Mg2PdAl (P4/mmm)

This crystal was built from Pt3Al (Pm-3m) by replacing 33.3% of the Pt by Pd in an ordered pattern, then replacing Pt by Mg.

How was it computed?
PBEsol: plane-wave DFT (VASP), gave the structure
SevenNet-0: machine-learned potential, relaxed for itself
r2SCAN: meta-GGA DFT (VASP), relaxed for itself

Computing times, on virtual CPUs of a shared Intel Xeon server
Method | k-points | One run
PBEsol (VASP) | 9×9×9 | 19 s on 1 CPU
r2SCAN (VASP) | 9×9×9 | 70 s on 1 CPU
OFR2 (VASP) | 9×9×9 | 44 s on 1 CPU
RPA@PBEsol (VASP) | n/a | 32 min on 16 CPUs
SevenNet-0 | n/a | under 1 s on 1 CPU
One run is the wall time to compute the 4-atom cell from scratch, at fixed geometry with those k-points, plus any analysis of its bands, orbitals and charges, which differs between methods. The RPA's time for a cell covers about twenty starts of its program, on the primitive cell and several k-meshes, which count as one run.

A machine-learned potential finds that this structure, once disturbed, distorts and gains at least 19 meV per atom. The Fermi velocity is from interpolated bands, which at times puts it 10 to 20% too low. The density of states is a broadened average over interpolated bands, and can be 20% or more from the value at the Fermi level itself.

Where are the atoms?
{"space_group": "P4/mmm (No. 123)", "abc_angstrom": [4.049, 4.049, 4.084], "angles": [90, 90, 90], "sites": [["Al", "1a", 0, 0, 0], ["Mg", "2e", 0, 0.5, 0.5], ["Pd", "1c", 0.5, 0.5, 0]]}

What is known of its stability?
At 0 K, PBEsol finds no imaginary vibration at the zone centre, though SevenNet-0 finds it unstable, with imaginary vibration in a supercell of 32 atoms (down to 56i cm⁻¹). The RPA's numerical error is about 5 meV per atom in a crystal with a clear gap and 15 in one without (40 in a magnetic metal), or at times three times that, so it doesn't resolve smaller differences. In RPA@PBEsol (VASP), at the PBEsol geometry and so with some strain energy, this crystal's formation energy from the elements is −0.390 eV/atom.

What does the calculation predict?
Property | PBEsol | SevenNet-0 | r2SCAN
Formation energy (eV/atom) | −0.374 | −0.422 | −0.392
Volume per atom (Å³) | 16.74 | 17.01 | 16.81
Bulk modulus (GPa) | n/a | 92 | 84
Density of states at E_F (states/eV per atom) | 0.35 | n/a | 0.32
Shear modulus (GPa) | n/a | 31 | 35
Highest phonon at Γ (cm⁻¹) | 343 | 309 | 350
Mean Fermi velocity (10⁵ m/s) | 9.1 | n/a | 9.6

It has no band gap in PBEsol.